Relaxed structures: Zn3Al2SnO8

In Zn3Al2SnO8, one Al atom in 4 (site 2 of 2) was replaced by Si, Ga or Pb. All runs used one cell of 28 atoms, in which the atoms and the lattice relaxed.

Si substituting for Al (site 2 of 2) in Zn3Al2SnO8 (Cm), 1 in 4, relaxed in r2SCAN:
28
Lattice="0.6189 3.2118 -5.466 -0.618 3.2103 5.4651 8.5672 -1.6043 0.019" pbc="T T T"
O 1.617 3.241 -3.464
Al 3.472 3.189 -3.307
O 5.305 3.224 -3.114
Sn 0.43 1.607 -2.718
O 3.359 1.605 -2.417
Zn 5.871 1.607 -2.099
O 7.838 1.62 -1.938
O 1.276 1.607 -0.793
O 1.367 4.818 -0.835
Al 3.101 1.608 -0.603
Si 3.102 4.817 -0.588
O 4.9 4.815 -0.363
O 4.95 1.609 -0.333
Zn 0.094 0.016 0.017
Zn 0.085 3.193 0.015
O 3.021 -0.105 0.278
O 3.02 3.318 0.277
Zn 5.631 0.002 0.608
Zn 5.659 3.21 0.605
O 7.588 3.216 0.832
O 7.544 -0.005 0.862
O 0.996 3.181 1.999
Al 2.856 3.233 2.156
O 4.696 3.199 2.346
Sn -0.204 1.604 2.743
O 2.751 1.608 3.156
Zn 5.27 1.605 3.362
O 7.224 1.593 3.533

Si substituting for Al (site 2 of 2) in Zn3Al2SnO8 (Cm), 1 in 4, relaxed in PBEsol:
28
Lattice="0.6215 3.2187 -5.4726 -0.6205 3.2171 5.4717 8.5652 -1.6077 0.0149" pbc="T T T"
O 1.615 3.249 -3.478
Al 3.474 3.198 -3.313
O 5.313 3.231 -3.116
Sn 0.428 1.61 -2.723
O 3.357 1.608 -2.422
Zn 5.869 1.611 -2.103
O 7.83 1.623 -1.936
O 1.269 1.611 -0.786
O 1.362 4.828 -0.831
Al 3.101 1.611 -0.603
Si 3.103 4.827 -0.59
O 4.909 4.825 -0.365
O 4.957 1.613 -0.334
Zn 0.092 0.016 0.017
Zn 0.082 3.2 0.015
O 3.026 -0.103 0.277
O 3.025 3.323 0.276
Zn 5.628 0.002 0.609
Zn 5.658 3.217 0.605
O 7.585 3.223 0.818
O 7.539 -0.005 0.85
O 0.992 3.187 1.991
Al 2.856 3.239 2.156
O 4.703 3.206 2.349
Sn -0.211 1.608 2.745
O 2.749 1.611 3.156
Zn 5.267 1.608 3.363
O 7.215 1.597 3.541

Ga substituting for Al (site 2 of 2) in Zn3Al2SnO8 (Cm), 1 in 4, relaxed in r2SCAN:
28
Lattice="0.6163 3.2002 -5.5045 -0.6163 3.2002 5.5045 8.5905 -1.6001 0.025" pbc="T T T"
O 1.576 3.198 -3.457
Al 3.492 3.198 -3.327
O 5.362 3.193 -3.129
Sn 0.419 1.6 -2.743
O 3.372 1.601 -2.422
Zn 5.881 1.6 -2.118
O 7.847 1.6 -1.994
O 1.234 1.599 -0.864
O 1.19 4.802 -0.852
Al 3.108 1.6 -0.585
Ga 3.116 4.8 -0.574
O 5.025 1.601 -0.362
O 5.08 4.8 -0.348
Zn 0.11 0.004 0.011
Zn 0.119 3.196 0.012
O 3.006 0.048 0.37
O 3.004 3.153 0.37
Zn 5.659 0.014 0.626
Zn 5.662 3.186 0.629
O 7.597 0.003 0.889
O 7.594 3.197 0.899
O 0.962 3.202 2.05
Al 2.875 3.202 2.178
O 4.743 3.208 2.376
Sn -0.203 1.6 2.754
O 2.767 1.599 3.035
Zn 5.262 1.6 3.37
O 7.229 1.6 3.507

Ga substituting for Al (site 2 of 2) in Zn3Al2SnO8 (Cm), 1 in 4, relaxed in PBEsol:
28
Lattice="0.6185 3.2076 -5.5093 -0.6185 3.2077 5.5093 8.5907 -1.6039 0.0216" pbc="T T T"
O 1.577 3.205 -3.47
Al 3.494 3.205 -3.332
O 5.369 3.2 -3.131
Sn 0.417 1.604 -2.746
O 3.371 1.605 -2.427
Zn 5.884 1.604 -2.121
O 7.845 1.604 -1.99
O 1.23 1.603 -0.858
O 1.186 4.813 -0.845
Al 3.11 1.604 -0.588
Ga 3.117 4.811 -0.576
O 5.031 1.605 -0.363
O 5.085 4.811 -0.349
Zn 0.105 0.005 0.01
Zn 0.114 3.203 0.011
O 3.01 0.048 0.367
O 3.008 3.16 0.367
Zn 5.658 0.015 0.625
Zn 5.661 3.193 0.628
O 7.595 0.003 0.878
O 7.592 3.204 0.888
O 0.96 3.21 2.042
Al 2.876 3.211 2.178
O 4.748 3.215 2.38
Sn -0.205 1.604 2.756
O 2.763 1.603 3.035
Zn 5.261 1.604 3.371
O 7.224 1.604 3.516

Pb substituting for Al (site 2 of 2) in Zn3Al2SnO8 (Cm), 1 in 4, relaxed in r2SCAN:
28
Lattice="0.6119 3.2524 -5.6779 -0.609 3.2472 5.6753 8.6569 -1.6209 0.043" pbc="T T T"
O 1.588 3.25 -3.475
Al 3.511 3.26 -3.392
O 5.419 3.221 -3.25
Sn 0.426 1.626 -2.837
O 3.416 1.632 -2.465
Zn 5.911 1.625 -2.192
O 7.886 1.615 -2.107
O 1.211 1.625 -0.934
O 0.983 4.882 -0.904
Al 3.093 1.629 -0.602
Pb 3.165 4.88 -0.507
O 5.09 1.634 -0.395
O 5.441 4.877 -0.352
Zn 0.058 3.228 -0.036
O 2.99 0.259 0.524
O 2.974 3.002 0.518
Zn 5.731 0.067 0.663
Zn 5.754 3.193 0.679
O 7.7 0.019 0.917
O 7.689 3.226 0.975
O 0.986 3.247 2.208
Al 2.897 3.242 2.285
O 4.792 3.285 2.427
Sn -0.23 1.62 2.802
O 2.874 1.623 3.037
Zn 5.319 1.631 3.399
O 7.282 1.639 3.551
Zn 8.014 1.633 5.662

Pb substituting for Al (site 2 of 2) in Zn3Al2SnO8 (Cm), 1 in 4, relaxed in PBEsol:
28
Lattice="0.6138 3.2592 -5.6779 -0.6111 3.2547 5.6756 8.6547 -1.6249 0.0396" pbc="T T T"
O 1.587 3.257 -3.49
Al 3.513 3.264 -3.394
O 5.425 3.228 -3.247
Sn 0.425 1.629 -2.837
O 3.414 1.635 -2.47
Zn 5.916 1.629 -2.194
O 7.885 1.619 -2.094
O 1.209 1.628 -0.926
O 0.982 4.893 -0.894
Al 3.098 1.632 -0.608
Pb 3.162 4.89 -0.51
O 5.093 1.638 -0.398
O 5.429 4.887 -0.351
Zn 0.05 3.235 -0.038
O 2.998 0.255 0.518
O 2.982 3.011 0.514
Zn 5.725 0.067 0.661
Zn 5.748 3.199 0.678
O 7.693 0.018 0.904
O 7.682 3.234 0.962
O 0.983 3.254 2.196
Al 2.898 3.252 2.284
O 4.796 3.292 2.431
Sn -0.233 1.624 2.801
O 2.869 1.626 3.035
Zn 5.317 1.634 3.401
O 7.276 1.642 3.564
Zn 8.011 1.639 5.661
